Tetragonal Mn4Ir7P6 from first principles

The starting structure is that of Mg4Rh7As6 (Im-3m), with Mg replaced by Mn, Rh replaced by Ir, and As replaced by P.

Method
VASP relaxed the atoms and the lattice in PBE, with PBE PAW potentials (P, Mn_pv, Ir), a 520 eV cutoff, Gaussian smearing of 0.1 eV and 5×5×5 k-points along the computed cell's own vectors. The spins are collinear and spin–orbit coupling is left out, so no moment has an orbital part. An atom's moment is the part within a sphere round it, so the atoms' moments needn't add up to the cell's. In a test, such moments on V to Ni lay typically 0.2 to 0.4 μB from measured ordered moments. In a test, a search of spin orders like the one below ended with antiparallel spins for three in four known antiferromagnets, and with parallel ones for seven in eight ferromagnets.

Computing times, on virtual CPUs of a shared Intel Xeon server
Method | k-points | Work | Runs | Total CPU time
PBE (VASP) | 5×5×5 | 1 cell of 17 atoms, relaxed | 6 | 82 min
A total includes any relaxation, mostly from another method's geometry, and further runs for band edges, spin states, other properties or references, whose cells and meshes can differ.

A machine-learned potential finds that the relaxed structure, once disturbed, distorts and gains about 6 meV per atom or more. The relaxed crystal lies within 0.1 Å of the higher symmetry Im-3m. In a test of crystals so near a higher symmetry, about one in twenty had stopped over 1 meV per atom short of its minimum. The PBE formation energy is against the pure elements, each relaxed by the same method, and has no fitted corrections. In a test on known compounds, such values lay typically 0.05 eV per atom from measured enthalpies, and over 0.18 in one case of ten. It doesn't show whether the crystal is stable against other compounds.

Structure
The crystal is tetragonal (I4/mmm). Its 17-atom cell in POSCAR format:
Mn4Ir7P6
1.0
-3.9324 3.9439 3.9324
3.9324 -3.9439 3.9324
3.9324 3.9439 -3.9324
P Mn Ir
6 4 7
Direct
0.6852 0.6852 0
0.3148 0.3148 0
0 0.6852 0.6852
0 0.3148 0.3148
0.6856 0 0.6856
0.3144 0 0.3144
0 0 0.5
0.5 0 0
0 0.5 0
0.5 0.5 0.5
0 0 0
0.25 0.5 0.75
0.7503 0.2503 0.5
0.5 0.2503 0.7503
0.5 0.7497 0.2497
0.75 0.5 0.25
0.2497 0.7497 0.5

Spin moments in μB, in the same order of atoms:
PBE: 0.00 0.00 0.00 0.00 0.00 0.00 3.89 3.89 −3.89 −3.89 0.00 0.00 0.00 0.00 0.00 0.00 0.00

Results
Net spin moment of the 17-atom cell: PBE gives 0.00 μB
Formation energy: PBE gives −0.343 eV/atom
Volume: PBE gives 14.35 Å³ per atom

In PBE the state given has antiparallel spins that cancel, and no gap or one of under 0.1 eV. Its spins started with sizes of 4 μB on Mn. The crystal was first relaxed from a start with parallel spins, and two other patterns of signs were then tried at that geometry. The lower lay 14 meV per atom of Mn below the first state, so it was relaxed in its turn and is the one given. The first had parallel spins, with a net moment of 17.09 μB for this cell. An order that wasn't tried may lie lower. The relaxation kept the symmetry of the atoms and their starting spins. Any distortions of under 0.02 Å were then averaged out. The crystal started in the space group Im-3m and ended in I4/mmm. That change may belong to this one state at 0 K, and need not be seen in a sample.